Relaxed structures: InMnGaF6

Films of InMnGaF6 with (11-20) faces were cut to different thicknesses. Each has the bulk's composition, and bare surfaces. The in-plane lattice was held at the bulk's, and all atoms relaxed.

InMnGaF6 (P312), spin-polarized, relaxed in PBEsol:
{"group": "P312", "cell": {"a": 5.429, "c": 5.765}, "sites": [["F", "6l", 0.3608, 0.0587, 0.8134], ["Ga", "1e", "2/3", "1/3", 0], ["In", "1d", "1/3", "2/3", 0.5], ["Mn", "1a", 0, 0, 0]]}

The (11-20) surface of InMnGaF6 (P312), 5.4 Å film, spin-polarized, relaxed in HSE06:
18
Lattice="5.9683 0 0 0 9.4615 0 0 0 17.9918" pbc="T T F"
In 1.907 2.554 5.984
F 3.18 4.015 7.04
F 0.147 3.296 7.748
F 5.302 6.192 7.66
F 0.309 8.731 7.907
F 3.481 8.63 8.228
F 2.075 1.677 8.305
Mn 4.258 4.545 8.616
Ga 4.946 7.668 8.656
Ga 1.022 2.937 9.336
Mn 1.71 9.275 9.376
F 3.893 6.407 9.687
F 2.488 3.9 9.764
F 5.659 4 10.085
F 5.821 8.027 10.244
F 0.667 1.461 10.332
F 2.789 8.746 10.952
In 4.062 7.285 12.008

The (11-20) surface of InMnGaF6 (P312), 5.4 Å film, spin-polarized, relaxed in PBEsol:
18
Lattice="5.7653 0 0 0 9.4026 0 0 0 17.9918" pbc="T T F"
In 1.762 2.494 6.056
F 2.965 4.062 7.058
F 5.172 6.121 7.644
F 0.056 3.222 7.768
F 0.341 8.715 7.884
F 3.346 8.589 8.166
F 2.058 1.679 8.336
Mn 4.081 4.519 8.598
Ga 4.8 7.611 8.624
Ga 0.965 2.91 9.368
Mn 1.685 9.22 9.394
F 3.707 6.381 9.656
F 2.419 3.888 9.826
F 5.424 4.013 10.108
F 5.71 7.924 10.224
F 0.594 1.419 10.348
F 2.8 8.764 10.934
In 4.004 7.195 11.936

The (11-20) surface of InMnGaF6 (P312), 5.4 Å film, spin-polarized, relaxed in r2SCAN:
18
Lattice="5.8279 0 0 0 9.3939 0 0 0 17.9918" pbc="T T F"
In 1.798 2.498 6.053
F 2.982 4.031 7.103
F 5.217 6.126 7.662
F 0.087 3.236 7.789
F 0.275 8.728 7.875
F 3.347 8.549 8.151
F 2.07 1.682 8.329
Mn 4.155 4.502 8.623
Ga 4.819 7.616 8.619
Ga 1.008 2.919 9.372
Mn 1.673 9.199 9.369
F 3.758 6.379 9.663
F 2.48 3.852 9.841
F 5.553 4.032 10.117
F 5.741 7.933 10.203
F 0.611 1.429 10.33
F 2.846 8.728 10.889
In 4.03 7.195 11.939

The (11-20) surface of InMnGaF6 (P312), 8.1 Å film, spin-polarized, relaxed in HSE06:
27
Lattice="5.9683 0 0 0 9.4615 0 0 0 20.7062" pbc="T T F"
F 5.253 3.246 6.483
F 5.622 9.044 6.486
In 3.907 1.488 6.936
F 4.893 6.45 7.066
Mn 5.934 4.707 7.593
Ga 5.96 7.828 7.752
F 1.218 6.429 7.917
F 1.156 8.955 8.707
F 1.128 3.477 8.856
F 4.826 8.11 9.196
F 4.908 4.574 9.423
F 5.03 1.821 9.514
Mn 0 0.115 10.353
Ga 0 3.265 10.353
In 2.984 6.283 10.353
F 0.939 1.821 11.193
F 1.061 4.574 11.283
F 1.143 8.11 11.51
F 4.841 3.477 11.851
F 4.812 8.955 11.999
F 4.751 6.429 12.789
Ga 0.009 7.828 12.954
Mn 0.034 4.707 13.113
F 1.075 6.45 13.641
In 2.062 1.488 13.771
F 0.716 3.246 14.223
F 0.346 9.044 14.22

The (11-20) surface of InMnGaF6 (P312), 8.1 Å film, spin-polarized, relaxed in PBEsol:
27
Lattice="5.7653 0 0 0 9.4026 0 0 0 20.7062" pbc="T T F"
F 5.321 9.021 6.532
F 4.943 3.221 6.572
F 4.609 6.405 7.106
In 3.641 1.453 7.174
Mn 5.668 4.678 7.6
Ga 5.697 7.78 7.773
F 1.157 6.367 7.94
F 1.133 8.903 8.709
F 1.095 3.443 8.826
F 4.579 8.081 9.242
F 4.677 4.559 9.444
F 4.789 1.794 9.546
Mn 0 0.108 10.353
Ga 0 3.253 10.353
In 2.883 6.268 10.353
F 0.976 1.794 11.16
F 1.088 4.559 11.262
F 1.186 8.081 11.464
F 4.67 3.443 11.88
F 4.633 8.903 11.997
F 4.609 6.367 12.766
Ga 0.068 7.78 12.934
Mn 0.098 4.678 13.106
In 2.125 1.453 13.532
F 1.156 6.405 13.6
F 0.823 3.221 14.134
F 0.444 9.021 14.175

The (11-20) surface of InMnGaF6 (P312), 8.1 Å film, spin-polarized, relaxed in r2SCAN:
27
Lattice="5.8279 0 0 0 9.3939 0 0 0 20.7062" pbc="T T F"
F 5.22 3.151 6.57
F 5.488 9.042 6.571
F 4.836 6.4 7.039
In 3.809 1.47 7.081
Mn 0.059 4.666 7.586
Ga 0.034 7.773 7.779
F 1.275 6.382 7.959
F 1.195 8.89 8.749
F 1.194 3.47 8.914
F 4.709 8.029 9.212
F 4.804 4.568 9.382
F 4.922 1.816 9.473
Mn 0 0.112 10.353
Ga 0 3.268 10.353
In 2.914 6.217 10.353
F 0.906 1.816 11.233
F 1.023 4.568 11.325
F 1.119 8.029 11.494
F 4.634 3.47 11.792
F 4.632 8.89 11.958
F 4.553 6.382 12.747
Ga 5.794 7.773 12.927
Mn 5.769 4.666 13.12
In 2.019 1.47 13.625
F 0.991 6.4 13.667
F 0.608 3.151 14.136
F 0.34 9.042 14.136

The (11-20) surface of InMnGaF6 (P312), 10.9 Å film, spin-polarized, relaxed in HSE06:
36
Lattice="5.9683 0 0 0 9.4615 0 0 0 23.4205" pbc="T T F"
F 5.098 3.242 6.512
F 5.542 9.041 6.556
In 3.798 1.471 7.071
F 4.723 6.462 7.246
Mn 5.828 4.702 7.582
F 1.144 6.398 7.758
Ga 5.901 7.813 7.796
F 1.21 8.84 8.725
F 1.152 3.521 8.772
F 4.846 8.153 9.294
F 5.132 1.752 9.505
F 4.907 4.497 9.465
In 2.952 6.336 10.235
Ga 0.1 3.219 10.305
Mn 0.145 0.074 10.407
F 1.177 1.814 11.02
F 1.049 4.559 11.28
F 1.03 7.989 11.585
F 4.938 3.259 11.836
F 4.919 9.29 12.141
F 4.791 6.545 12.4
Mn 5.823 4.804 13.013
Ga 5.868 7.95 13.116
In 3.017 1.605 13.185
F 0.837 6.483 13.916
F 1.061 9.228 13.956
F 1.123 3.423 14.126
F 4.817 8.252 14.649
F 4.758 4.109 14.695
Ga 0.067 3.083 15.624
F 4.824 1.668 15.663
Mn 0.14 9.433 15.839
F 1.246 1.731 16.174
In 2.17 6.201 16.349
F 0.426 4.311 16.864
F 0.87 7.972 16.908

The (11-20) surface of InMnGaF6 (P312), 10.9 Å film, spin-polarized, relaxed in PBEsol:
36
Lattice="5.7653 0 0 0 9.4026 0 0 0 23.4205" pbc="T T F"
F 4.935 3.205 6.577
F 5.345 9.018 6.623
In 3.654 1.441 7.259
F 4.504 6.419 7.312
Mn 5.633 4.673 7.596
F 1.152 6.338 7.781
Ga 5.702 7.764 7.849
F 1.19 3.523 8.785
F 1.252 8.762 8.779
F 4.652 8.127 9.357
F 4.969 1.718 9.494
F 4.705 4.47 9.466
In 2.828 6.3 10.186
Ga 0.125 3.206 10.309
Mn 0.194 0.076 10.436
F 1.211 1.804 11.037
F 1.043 4.566 11.297
F 1.032 7.915 11.588
F 4.733 3.214 11.833
F 4.723 9.267 12.123
F 4.554 6.505 12.383
Mn 5.571 4.777 12.985
Ga 5.641 7.907 13.112
In 2.938 1.599 13.235
F 0.796 6.419 13.927
F 1.061 9.171 13.954
F 1.113 3.426 14.064
F 4.513 4.061 14.642
F 4.575 8.224 14.635
F 4.613 1.636 15.64
Ga 0.064 3.063 15.572
Mn 0.132 9.374 15.825
F 1.261 1.717 16.109
In 2.112 6.143 16.161
F 0.421 4.317 16.798
F 0.83 7.906 16.844

The (11-20) surface of InMnGaF6 (P312), 10.9 Å film, spin-polarized, relaxed in r2SCAN:
36
Lattice="5.8279 0 0 0 9.3939 0 0 0 23.4205" pbc="T T F"
F 4.993 3.15 6.616
F 5.392 9.038 6.682
In 3.672 1.44 7.281
F 4.57 6.422 7.332
Mn 5.717 4.663 7.581
F 1.159 6.346 7.72
Ga 5.773 7.755 7.861
F 1.213 3.538 8.799
F 1.267 8.72 8.794
F 4.738 8.102 9.374
F 5.068 1.728 9.469
F 4.79 4.469 9.462
In 2.876 6.291 10.175
Ga 0.137 3.21 10.304
Mn 0.212 0.078 10.444
F 1.22 1.823 11.042
F 1.035 4.567 11.294
F 1.031 7.9 11.617
F 4.797 3.203 11.803
F 4.793 9.264 12.126
F 4.608 6.52 12.379
Mn 5.616 4.775 12.977
Ga 5.69 7.907 13.117
In 2.951 1.594 13.245
F 1.09 3.406 14.047
F 0.76 6.425 13.952
F 1.038 9.166 13.959
F 4.561 4.023 14.627
F 4.615 8.235 14.621
Ga 0.055 3.058 15.56
F 4.669 1.649 15.701
Mn 0.111 9.36 15.839
F 1.258 1.725 16.088
In 2.156 6.137 16.14
F 0.436 4.341 16.739
F 0.835 7.847 16.805
